Relaxed structures: TiW2

In TiW2, every Ti atom was replaced by Nb, Mo or Ta. Each began in the structure of TiW2, and the atoms and the lattice relaxed within its symmetry.

TiW2 (P-3m1), relaxed in PBEsol (VASP):
{"group": "P-3m1", "cell": {"a": 4.439, "c": 2.744}, "sites": [["Ti", "1a", 0, 0, 0], ["W", "2d", "1/3", "2/3", 0.6524]]}

NbW2 (P-3m1), relaxed in PBEsol (VASP):
{"group": "P-3m1", "cell": {"a": 4.509, "c": 2.757}, "sites": [["Nb", "1a", 0, 0, 0], ["W", "2d", "1/3", "2/3", 0.6636]]}

MoW2 (P-3m1), relaxed in PBEsol (VASP):
{"group": "P-3m1", "cell": {"a": 4.454, "c": 2.725}, "sites": [["Mo", "1a", 0, 0, 0], ["W", "2d", "1/3", "2/3", 0.6689]]}

TaW2 (P-3m1), relaxed in PBEsol (VASP):
{"group": "P-3m1", "cell": {"a": 4.507, "c": 2.768}, "sites": [["Ta", "1a", 0, 0, 0], ["W", "2d", "1/3", "2/3", 0.6596]]}

MoW2 (P-3m1), held on the lattice of TiW2, relaxed in PBEsol (VASP):
{"group": "P-3m1", "cell": {"a": 4.439, "c": 2.744}, "sites": [["Mo", "1a", 0, 0, 0], ["W", "2d", "1/3", "2/3", 0.6687]]}
